Relaxed structures: CuGa4AlO8

One point defect at a time was put into CuGa4AlO8: O vacancy (next to 1 Al and 3 Ga); Al-on-Ga antisite. The perfect cell has 28 atoms. Its lattice was held, and the atoms relaxed.

CuGa4AlO8 (F-43m), relaxed in r2SCAN+D4:
{"group": "F-43m", "cell": {"a": 8.247}, "sites": [["Al", "4d", 0.25, 0.25, 0.75], ["Cu", "4a", 0, 0, 0], ["Ga", "16e", 0.1282, 0.1282, 0.3718], ["O", "16e", 0.12, 0.12, 0.62], ["O", "16e", 0.1377, 0.1377, 0.1377]]}

A neutral O vacancy (next to 1 Al and 3 Ga) in CuGa4AlO8 (F-43m), 28-atom cell, relaxed in r2SCAN:
27
Lattice="0 -4.1359 -4.1359 0 -4.1359 4.1359 -8.2718 0 0" pbc="T T T"
O -5.187 -5.102 -3.095
Ga -5.189 -3.058 -3.041
O -7.133 -2.982 -2.978
Al -6.238 -6.184 -2.044
O -3.001 -5.307 -1.221
Ga -1.076 -5.209 -1.091
O -5.262 -2.977 -1.102
O -7.12 -1.126 -1.124
O -5.173 -7.232 -0.965
O -7.299 -5.116 -0.976
O -0.978 -3.168 -1.002
Ga -7.196 -3.061 -1.039
Ga -5.171 -1.029 -1.016
Cu -0.024 -8.252 0.002
Cu -4.089 -4.204 -0.049
Ga -3.095 -1.081 0.946
O -3.153 -7.244 1.007
O -0.979 -5.135 0.97
O -7.29 -3.139 1.005
Ga -7.193 -5.181 1.077
Ga -1.073 -3.095 1.055
O -3.009 -3.032 1.115
O -1.141 -1.163 1.109
O -5.259 -5.249 1.171
Al -1.987 -6.268 2.003
O -1.162 -3.012 2.986
Ga -3.118 -3.11 3.062

A neutral O vacancy (next to 1 Al and 3 Ga) in CuGa4AlO8 (F-43m), 28-atom cell, relaxed in PBEsol:
27
Lattice="0 -4.1426 -4.1426 0 -4.1426 4.1426 -8.2852 0 0" pbc="T T T"
O -5.183 -5.113 -3.107
Ga -5.202 -3.063 -3.06
Al -6.248 -6.196 -2.054
O -3.013 -5.323 -1.19
Ga -1.077 -5.217 -1.079
O -5.263 -2.99 -1.11
O -5.18 -7.249 -0.972
O -7.309 -5.123 -0.981
O -0.979 -3.169 -0.999
Ga -7.21 -3.069 -1.05
Ga -5.173 -1.033 -1.032
Cu -4.091 -4.19 -0.044
O -3.158 -7.268 1.011
O -0.98 -5.139 0.972
O -7.301 -3.142 1
Ga -3.108 -1.071 0.991
O -7.155 -7.14 1.144
Ga -7.209 -5.192 1.072
Ga -1.071 -3.092 1.052
O -3.019 -3.03 1.112
O -1.146 -1.149 1.115
O -5.262 -5.254 1.154
Al -2.014 -6.251 2.032
O -7.129 -5.268 3.016
O -1.15 -3.023 2.995
Ga -3.112 -3.135 3.071
Cu -0.027 -4.148 4.132

A neutral O vacancy (next to 1 Al and 3 Ga) in CuGa4AlO8 (F-43m), 28-atom cell, relaxed in r2SCAN+D4:
27
Lattice="0 -4.1233 -4.1233 0 -4.1233 4.1233 -8.2465 0 0" pbc="T T T"
O -5.169 -5.089 -3.088
Ga -5.174 -3.053 -3.032
O -7.112 -2.976 -2.97
Al -1.995 -2.115 -2.115
Al -6.218 -6.166 -2.039
O -2.993 -5.286 -1.22
Ga -1.074 -5.189 -1.086
O -5.245 -2.972 -1.098
O -7.095 -1.123 -1.12
O -5.154 -7.212 -0.964
O -7.277 -5.101 -0.973
O -0.977 -3.155 -0.998
Ga -7.176 -3.052 -1.035
Ga -5.149 -1.029 -1.015
Cu -0.02 -8.23 -0.003
Cu -4.074 -4.192 -0.047
Ga -3.082 -1.077 0.936
O -3.144 -7.222 1.002
O -0.979 -5.118 0.971
O -7.267 -3.13 1.003
Ga -7.172 -5.167 1.072
Ga -1.068 -3.087 1.053
O -3.001 -3.023 1.112
O -1.135 -1.159 1.104
O -5.242 -5.236 1.165
O -1.159 -3.001 2.981
Ga -3.109 -3.095 3.054

A neutral Al-on-Ga antisite in CuGa4AlO8 (F-43m), 28-atom cell, relaxed in r2SCAN:
28
Lattice="0 -4.1359 -4.1359 0 -4.1359 4.1359 -8.2718 0 0" pbc="T T T"
Ga -5.189 -3.068 -3.068
O -3.148 -3.147 -3.147
O -7.125 -2.987 -2.987
Al -2.083 -2.065 -2.065
O -3.009 -5.281 -1.145
Ga -1.064 -5.196 -1.06
Ga -7.195 -3.061 -1.051
O -5.258 -2.934 -1.131
O -7.063 -1.124 -1.124
Al -5.197 -1.063 -1.063
O -7.262 -5.125 -0.989
O -0.992 -3.136 -0.993
O -3.203 -1.005 -1.005
Cu -4.183 -4.148 -0.012
Cu -8.253 -0.012 -0.012
O -5.138 -1.002 0.941
O -0.992 -5.129 1
O -7.28 -3.144 0.992
Ga -7.195 -5.187 1.075
Ga -1.065 -3.076 1.06
O -2.999 -3.005 1.131
Ga -3.085 -1.07 1.052
O -1.145 -1.137 1.137
O -5.258 -5.267 1.202
Al -6.191 -2.073 2.063
O -1.145 -2.999 2.999
O -5.138 -3.195 3.134
Ga -3.085 -3.084 3.066

A neutral Al-on-Ga antisite in CuGa4AlO8 (F-43m), 28-atom cell, relaxed in PBEsol:
28
Lattice="0 -4.1426 -4.1426 0 -4.1426 4.1426 -8.2852 0 0" pbc="T T T"
O -3.154 -3.154 -3.154
Ga -5.197 -3.074 -3.074
O -7.143 -2.999 -2.999
Al -2.087 -2.068 -2.068
O -3.022 -5.283 -1.14
Ga -1.064 -5.203 -1.061
Ga -7.208 -3.067 -1.052
O -5.26 -2.944 -1.126
O -7.079 -1.119 -1.119
Al -5.203 -1.062 -1.062
O -7.274 -5.133 -0.99
O -0.993 -3.142 -0.995
O -3.211 -1.007 -1.007
Cu -4.187 -4.155 -0.012
Cu -8.266 -0.011 -0.011
O -5.146 -1.003 0.94
O -0.993 -5.137 1.001
O -7.293 -3.15 0.993
Ga -7.208 -5.195 1.075
Ga -1.066 -3.082 1.061
O -3.011 -3.015 1.127
Ga -3.09 -1.07 1.053
O -1.14 -1.132 1.132
O -5.26 -5.269 1.199
Al -6.2 -2.076 2.067
O -1.14 -3.011 3.011
O -5.146 -3.202 3.139
Ga -3.09 -3.089 3.072

A neutral Al-on-Ga antisite in CuGa4AlO8 (F-43m), 28-atom cell, relaxed in r2SCAN+D4:
28
Lattice="0 -4.1233 -4.1233 0 -4.1233 4.1233 -8.2465 0 0" pbc="T T T"
Ga -5.173 -3.059 -3.059
O -3.138 -3.138 -3.138
O -7.105 -2.978 -2.978
Al -2.076 -2.059 -2.059
O -3 -5.264 -1.14
Ga -1.059 -5.18 -1.056
O -5.241 -2.925 -1.126
O -7.042 -1.119 -1.119
Al -5.181 -1.059 -1.059
O -7.239 -5.11 -0.986
Ga -7.174 -3.052 -1.047
O -0.989 -3.126 -0.991
O -3.193 -1.002 -1.002
Cu -4.171 -4.137 -0.014
Cu -8.228 -0.011 -0.011
O -5.122 -0.998 0.939
O -0.989 -5.114 0.997
O -7.258 -3.134 0.989
Ga -3.076 -1.066 1.048
Ga -7.174 -5.17 1.071
Ga -1.062 -3.067 1.056
O -2.992 -2.997 1.126
O -1.141 -1.133 1.132
O -5.241 -5.249 1.198
Al -6.171 -2.066 2.057
O -1.141 -2.991 2.991
O -5.122 -3.184 3.125
Ga -3.076 -3.075 3.057
